Computed properties of NaAlS2 (I-4m2)

NaAlS2 was built from KAlS2 (I-4m2) by replacing K by Na.

How was it computed?
The geometry is from HSE06 (VASP, 450 eV cutoff) under symmetry constraints. Values from r2SCAN (VASP) and the machine-learned potential MACE-MPA-0 follow a separate relaxation.

Computing times, on virtual CPUs of a shared Intel Xeon server
Method | k-points | One run
HSE06 (VASP) | 6×6×6 | not given
r2SCAN (VASP) | 9×9×9 | not given
rMGGAC (VASP) | 9×9×9 | not given
rSCAN (GPAW) | 9×9×9 | 7.8 min on 2 CPUs
B3PW91 (VASP) | 5×5×5 | not given
MACE-MPA-0 | n/a | under 1 s on 1 CPU
One run is the wall time to compute the 4-atom cell from scratch, at fixed geometry with those k-points, plus any analysis of its bands, orbitals and charges, which differs between methods. Semilocal runs correct the energies, forces and stresses of HSE06 (VASP) for a coarse k-mesh, and a single run's time leaves them out.

A machine-learned potential finds that this structure, once disturbed, distorts and gains at least 20 meV per atom. The formation energy's elemental references include the S8 molecule.

What does the calculation predict?
Property | HSE06 | r2SCAN | MACE-MPA-0
Band gap (eV) | 3.53 | 3.16 | n/a
Formation energy (eV/atom) | −1.254 | −1.357 | −1.146
Volume per atom (Å³) | 20.28 | 20.19 | 20.58
Harmonic-mean hole mass (m_e) | n/a | 0.98 | n/a
Highest TO phonon at Γ (cm⁻¹) | n/a | n/a | 455

In HSE06 the gap is indirect; the conduction edge is mainly S s, Al s and Na s. All-electron LDA in the program Elk disagrees on the band gap, giving 2.16 eV. LDA in the program ABINIT disagrees on the band gap, giving 2.16 eV.

What is known of its stability?
At 0 K, PBEsol in the program Quantum ESPRESSO finds almost no stiffness against one strain.

Where are the atoms?
The crystal is tetragonal (I-4m2). Its primitive cell in POSCAR format:
NaAlS2
1.0
0 -3.5702 0
-3.5702 0 0
1.7851 -1.7851 -6.3655
Al S Na
1 2 1
Direct
0.25 0.25 0.5
0.3592 0.6408 0.2815
0.6408 0.3592 0.7185
0 0 0